Relaxed structures: CaInGe

In CaInGe, one Ca atom in 12 (next to 6 Ge) was replaced by Ti, Ba or Ta. All runs used one cell of 36 atoms, in which the atoms and the lattice relaxed.

Ti substituting for Ca (next to 6 Ge) in CaInGe (P63/mmc), 1 in 12, relaxed in r2SCAN:
{"group": "P-31m", "cell": {"a": 7.635, "c": 17.881}, "sites": [["Ca", "1b", 0, 0, 0.5], ["Ca", "2c", "1/3", "2/3", 0], ["Ca", "2d", "1/3", "2/3", 0.5], ["Ca", "2e", 0, 0, 0.2383], ["Ca", "4h", "1/3", "2/3", 0.249], ["Ge", "6k", 0, 0.3108, 0.9113], ["Ge", "6k", 0, 0.3359, 0.602], ["In", "6k", 0, 0.3288, 0.3509], ["In", "6k", 0, 0.3459, 0.1412], ["Ti", "1a", 0, 0, 0]]}

Ti substituting for Ca (next to 6 Ge) in CaInGe (P63/mmc), 1 in 12, relaxed in PBEsol:
{"group": "P-31m", "cell": {"a": 7.655, "c": 17.177}, "sites": [["Ca", "1b", 0, 0, 0.5], ["Ca", "2c", "1/3", "2/3", 0], ["Ca", "2d", "1/3", "2/3", 0.5], ["Ca", "2e", 0, 0, 0.2358], ["Ca", "4h", "1/3", "2/3", 0.249], ["Ge", "6k", 0, 0.3083, 0.912], ["Ge", "6k", 0, 0.3369, 0.6016], ["In", "6k", 0, 0.3274, 0.3492], ["In", "6k", 0, 0.3485, 0.1412], ["Ti", "1a", 0, 0, 0]]}

Ba substituting for Ca (next to 6 Ge) in CaInGe (P63/mmc), 1 in 12, relaxed in r2SCAN:
{"group": "P-31m", "cell": {"a": 7.76, "c": 17.81}, "sites": [["Ba", "1a", 0, 0, 0], ["Ca", "1b", 0, 0, 0.5], ["Ca", "2c", "1/3", "2/3", 0], ["Ca", "2d", "1/3", "2/3", 0.5], ["Ca", "2e", 0, 0, 0.2561], ["Ca", "4h", "1/3", "2/3", 0.2529], ["Ge", "6k", 0, 0.3329, 0.3988], ["Ge", "6k", 0, 0.3416, 0.1094], ["In", "6k", 0, 0.3293, 0.8428], ["In", "6k", 0, 0.3344, 0.6494]]}

Ba substituting for Ca (next to 6 Ge) in CaInGe (P63/mmc), 1 in 12, relaxed in PBEsol:
{"group": "P-31m", "cell": {"a": 7.77, "c": 17.16}, "sites": [["Ba", "1a", 0, 0, 0], ["Ca", "1b", 0, 0, 0.5], ["Ca", "2c", "1/3", "2/3", 0], ["Ca", "2d", "1/3", "2/3", 0.5], ["Ca", "2e", 0, 0, 0.2564], ["Ca", "4h", "1/3", "2/3", 0.2531], ["Ge", "6k", 0, 0.3328, 0.4], ["Ge", "6k", 0, 0.3414, 0.1086], ["In", "6k", 0, 0.3294, 0.8435], ["In", "6k", 0, 0.3344, 0.6486]]}

Ta substituting for Ca (next to 6 Ge) in CaInGe (P63/mmc), 1 in 12, relaxed in r2SCAN:
36
Lattice="6.6396 -3.8334 0.1659 0.0291 -7.6163 0.083 -0.3119 0.1801 -17.9834" pbc="T T T"
Ca 1.722 -3.819 -17.866
Ca 4.196 -7.202 -17.783
Ge 4.948 -2.86 -17.703
Ta 0.4 -0.234 -16.935
Ge -0.034 -2.419 -15.671
Ge 2.104 -6.382 -15.588
In 2.877 -1.664 -15.439
In 4.295 -4.438 -15.33
In 6.018 -9.121 -15.248
Ca 1.75 -3.939 -13.48
Ca 0.219 -0.13 -13.516
Ca 4.313 -7.167 -13.397
In 2.266 -1.311 -11.626
In 4.268 -4.765 -11.53
In 6.287 -8.935 -11.447
Ge -0.172 -2.435 -11.028
Ge 2.049 -6.255 -10.945
Ge 4.226 -2.443 -10.274
Ca 1.914 -3.807 -8.92
Ca 4.281 -7.375 -8.837
Ca 6.471 -3.739 -8.837
Ge 1.973 -1.142 -7.387
Ge 4.203 -5.001 -6.886
Ge 6.459 -8.76 -6.803
In 4.077 -2.357 -6.39
In 1.975 -6.372 -6.121
In 6.532 -6.145 -6.038
Ca 2.088 -3.81 -4.384
Ca 4.371 -7.524 -4.301
Ca 6.024 -3.481 -4.331
In 1.904 -6.407 -2.624
In 6.527 -6.066 -2.541
In 3.982 -2.302 -2.244
Ge 4.128 -5.021 -1.903
Ge 6.439 -8.685 -1.82
Ge 1.79 -1.036 -1.24

Ta substituting for Ca (next to 6 Ge) in CaInGe (P63/mmc), 1 in 12, relaxed in PBEsol:
36
Lattice="6.6233 -3.824 0.1642 0.0501 -7.5612 0.0821 -0.3144 0.1815 -17.6175" pbc="T T T"
Ca 1.701 -3.82 -17.484
Ca 4.207 -7.128 -17.402
Ge 4.927 -2.848 -17.407
Ta 0.382 -0.223 -16.553
Ge -0.065 -2.421 -15.319
Ge 2.112 -6.299 -15.237
In 2.845 -1.645 -15.169
In 4.285 -4.392 -14.987
In 5.994 -9.081 -14.905
Ca 1.72 -3.897 -13.183
Ca 0.26 -0.153 -13.219
Ca 4.282 -7.106 -13.101
In 4.264 -4.659 -11.324
In 2.288 -1.324 -11.34
In 6.214 -8.929 -11.242
Ge 2.049 -6.203 -10.753
Ge 6.444 -6.239 -10.671
Ge 4.192 -2.423 -9.889
Ca 1.865 -3.855 -8.765
Ca 4.319 -7.253 -8.683
Ca 6.463 -3.735 -8.68
Ge 2.003 -1.159 -7.402
Ge 4.208 -4.976 -6.716
Ge 6.461 -8.722 -6.633
In 4.042 -2.337 -6.273
In -0.04 -2.263 -6.106
In 1.987 -6.399 -6.024
Ca 2.062 -3.865 -4.31
Ca 5.999 -3.466 -4.251
Ca 4.426 -7.418 -4.228
In 1.926 -6.423 -2.547
In 6.573 -6.022 -2.465
In 3.932 -2.273 -2.297
Ge 4.151 -4.977 -1.856
Ge 6.433 -8.672 -1.774
Ge 1.841 -1.066 -1.13
